Li3Cr2Zn3 (P4mm)

This crystal was modelled from Li3Mn2Zn3 (P4mm; itself made from MnZn3 by substitution) by replacing Mn by Cr.

Structure relaxed by PBE in the program VASP.

Computing times, on virtual CPUs of a shared server
Method | k-points | One run
PBE (VASP) | 9×9×5 | 3.3 min on 6 CPUs
One run is the wall time to compute the 8-atom cell from scratch, at fixed geometry with those k-points, plus any analysis of its bands, orbitals and charges, which differs between methods.

The density of states is a broadened average over interpolated bands, and can be 20% or more from the value at the Fermi level itself. The spins were started parallel, and another order may lie lower.

data_Li3Cr2Zn3
_symmetry_space_group_name_H-M 'P4mm'
_symmetry_Int_Tables_number 99
_cell_length_a 3.998
_cell_length_b 3.998
_cell_length_c 7.914
_cell_angle_alpha 90
_cell_angle_beta 90
_cell_angle_gamma 90
loop_
_atom_site_label
_atom_site_fract_x
_atom_site_fract_y
_atom_site_fract_z
Li1 0.5 0.5 0.9807
Li2 0 0.5 0.2584
Cr1 0 0 0.9757
Cr2 0 0 0.5204
Zn1 0.5 0.5 0.5093
Zn2 0 0.5 0.7485

Property | PBE
Formation energy (eV/atom) | 0.214
Spin moment per atom (μB) | 0.95
Volume per atom (Å³) | 15.81
Density of states at E_F (states/eV per atom) | 0.51

It has no band gap in PBE. The machine-learned potential PET-OMat-S has no result, as it relaxes the parent to another structure.

In PBE it is unstable against its elements.